Relaxed structures: K2SnI6

The crystal structure of K2SnI6 was changed from Fm-3m to P21/c or P4/mnc. The composition was held, and the atoms and the lattice relaxed within each structure's symmetry.

K2SnI6 (P21/c), relaxed in PBEsol (VASP):
{"group": "P2_1/c", "cell": {"a": 7.903, "b": 8.098, "c": 13.688, "beta": 124.65}, "sites": [["I", "4e", 0.1694, 0.0012, 0.249], ["I", "4e", 0.2298, 0.2039, 0.5318], ["I", "4e", 0.3384, 0.7002, 0.5433], ["K", "4e", 0.2768, 0.5763, 0.2532], ["Sn", "2a", 0, 0, 0]]}

K2SnI6 (P4/mnc), unstable to distortion according to a learned potential, relaxed in r2SCAN (VASP):
{"group": "P4/mnc", "cell": {"a": 7.9, "c": 12.246}, "sites": [["I", "4e", 0, 0, 0.2374], ["I", "8h", 0.1912, 0.6932, 0.5], ["K", "4d", 0, 0.5, 0.25], ["Sn", "2a", 0, 0, 0]]}

K2SnI6 (P4/mnc), unstable to distortion according to a learned potential, relaxed in PBEsol (VASP):
{"group": "P4/mnc", "cell": {"a": 7.65, "c": 12.236}, "sites": [["I", "4e", 0, 0, 0.2376], ["I", "8h", 0.1827, 0.6992, 0.5], ["K", "4d", 0, 0.5, 0.25], ["Sn", "2a", 0, 0, 0]]}
